NiGeS3 (P-31m)

This crystal was modelled from SnGeSe3 (P-31m) by replacing Se by S, then replacing Sn by Ni.

How was it computed?
We optimised the atoms and lattice with plane-wave r2SCAN+rVV10 in VASP, keeping the symmetry. We then ran the hybrid HSE06 (VASP) and PBEsol+SOC (VASP) on the result. For comparison we relaxed it with rev-vdW-DF2 (VASP).

Computing times, on virtual CPUs of a shared Intel Xeon server
Method | k-points | One run
r2SCAN+rVV10 (VASP) | 6×6×5 | not given
rev-vdW-DF2 (VASP) | 6×6×5 | not given
PBEsol+SOC (VASP) | 6×6×5 | not given
HSE06 (VASP) | 6×6×6 | not given
PBEsol+DMFT (w2dynamics) | 6×6×6 | 8.3 min on 8 CPUs
One run is the wall time to compute the 10-atom cell from scratch, at fixed geometry with those k-points, plus any analysis of its bands, orbitals and charges, which differs between methods. HSE06 (VASP) takes its exact exchange from every second k-point along each axis. DMFT's k-points and times are for primitive cells, which can have fewer atoms, and one run covers its bands and all the iterations of its loop.

r2SCAN+rVV10 tends to overstate a metal's moments. The formation energy's elemental references include the S8 molecule. HSE06 tends to make a metal's bands too wide and its moments too large, so a GGA is often nearer to measurement. The density of states is a broadened average over interpolated bands, and can be 20% or more from the value at the Fermi level itself. The spins were started parallel, and another order may lie lower.

Where are the atoms?
The crystal is trigonal (P-31m). Its primitive cell in POSCAR format:
NiGeS3
1.0
5.8765 0 0
-2.9383 5.0892 0
0 0 6.2805
Ge S Ni
2 6 2
Direct
0 0 0.1888
0 0 0.8112
0.374 0 0.2357
0.626 0 0.7643
0 0.374 0.2357
0 0.626 0.7643
0.626 0.626 0.2357
0.374 0.374 0.7643
0.3333 0.6667 0
0.6667 0.3333 0

What does the calculation predict?
Property | r2SCAN+rVV10 | HSE06 | rev-vdW-DF2 | PBEsol+SOC
Formation energy (eV/atom) | −0.335 | n/a | −0.290 | n/a
Spin moment per atom (μB) | 0.20 | 0.20 | 0.09 | 0.11
Volume per atom (Å³) | 18.78 | n/a | 18.50 | n/a
Density of states at E_F (states/eV per atom) | 0.34 | 0.14 | 0.67 | 0.65

It has no band gap in r2SCAN+rVV10, and the states at the Fermi level are mainly S p and Ni d. It has none in HSE06 either. With 8×8×7 k-points in place of 6×6×5, r2SCAN+rVV10 gives a density of states at E_F of 0.31 states/eV per atom. Dynamical mean-field theory (PBEsol+DMFT in w2dynamics; U = 8.5 eV and J = 0.93 eV on Ni d; a static U of 3 eV on S p) describes the paramagnet at 600 K. Such results depend on U and J, and some true Mott insulators stay metals. The paramagnet is a metal whose quasiparticles are damped, so its mass enhancement is rough. It has a mass enhancement of 1.7 and no large unscreened d moment.